MgCdHg4Zn2Te8 (Cm)

This crystal was modelled from CdHg2ZnTe4 (P3m1; itself made from CdTe by substitution) by replacing 50% of the Cd by Mg in an ordered pattern.

Method
The geometry is from r2SCAN (VASP, 450 eV cutoff) under symmetry constraints. Single-point runs followed with the hybrid HSE06 (VASP). Values from PBEsol (VASP) follow a separate relaxation.

Computing times, on virtual CPUs of a shared Intel Xeon server
Method | k-points | One run
r2SCAN (VASP) | 5×5×5 | 9.1 min on 16 CPUs
PBEsol (VASP) | 5×5×5 | 3.1 min on 16 CPUs
HSE06 (VASP) | 3×3×3 | 30 min on 16 CPUs
One run is the wall time to compute the 16-atom cell from scratch, at fixed geometry with those k-points, plus any analysis of its bands, orbitals and charges, which differs between methods.

Spin-orbit coupling is left out of the properties listed below, though the crystal holds Hg and Te.

Structure
The crystal is monoclinic (Cm). Its primitive cell in extended XYZ format, in Å:
16
Lattice="-4.553 0 0 0 7.8537 0 2.2765 -3.9269 -15.0057" pbc="T T T"
Zn -2.277 3.921 -11.248
Zn 0 -0.009 -11.247
Mg 0 5.227 -7.613
Cd -2.277 1.317 -7.592
Te 0 -2.628 -12.041
Te -2.277 1.301 -12.022
Te -2.277 3.963 -8.584
Te 0 -0.026 -8.59
Te 0 5.222 -4.813
Te -2.277 1.308 -4.761
Te -2.277 3.944 -0.906
Te 0 0.008 -0.917
Hg 0 -2.61 -14.881
Hg -2.277 1.323 -14.86
Hg -2.277 3.938 -3.729
Hg 0 -0.021 -3.746

Stability
At 0 K, the machine-learned potential PET-MAD-S 1.6 finds no imaginary vibration in a supercell of 64 atoms.

Properties
Property | r2SCAN | HSE06 | PBEsol
Band gap (eV) | 0.35 | 0.72 | 0.00
Formation energy (eV/atom) | −0.415 | n/a | −0.296
Volume per atom (Å³) | 33.54 | n/a | 32.74
Harmonic-mean electron mass (m_e) | 0.041 | n/a | n/a

In r2SCAN the valence edge is mainly Te p; the conduction edge is mainly Hg s and Te s.